Relaxed structures: Nb

In pure Nb, every Nb atom was replaced by Al, Fe or W. Each began in the structure of Nb, and the atoms and the lattice relaxed within its symmetry.

Nb (P6/mmm), relaxed in mBEEF (VASP):
{"group": "P6/mmm", "cell": {"a": 4.84, "c": 2.647}, "sites": [["Nb", "1a", 0, 0, 0], ["Nb", "2d", "1/3", "2/3", 0.5]]}

Nb (P6/mmm), relaxed in r2SCAN+SOC (our DFT code):
{"group": "P6/mmm", "cell": {"a": 4.885, "c": 2.666}, "sites": [["Nb", "1a", 0, 0, 0], ["Nb", "2d", "1/3", "2/3", 0.5]]}

Al (P6/mmm), unstable to distortion according to a learned potential, relaxed in LDA (our DFT code):
{"group": "P6/mmm", "cell": {"a": 4.547, "c": 2.755}, "sites": [["Al", "1a", 0, 0, 0], ["Al", "2d", "1/3", "2/3", 0.5]]}

Al (P6/mmm), unstable to distortion according to a learned potential, relaxed in r2SCAN+SOC (our DFT code):
{"group": "P6/mmm", "cell": {"a": 4.55, "c": 2.756}, "sites": [["Al", "1a", 0, 0, 0], ["Al", "2d", "1/3", "2/3", 0.5]]}

W (P6/mmm), unstable to distortion according to a learned potential, relaxed in mBEEF (VASP):
{"group": "P6/mmm", "cell": {"a": 4.62, "c": 2.563}, "sites": [["W", "1a", 0, 0, 0], ["W", "2d", "1/3", "2/3", 0.5]]}

W (P6/mmm), unstable to distortion according to a learned potential, relaxed in r2SCAN+SOC (our DFT code):
{"group": "P6/mmm", "cell": {"a": 4.66, "c": 2.602}, "sites": [["W", "1a", 0, 0, 0], ["W", "2d", "1/3", "2/3", 0.5]]}
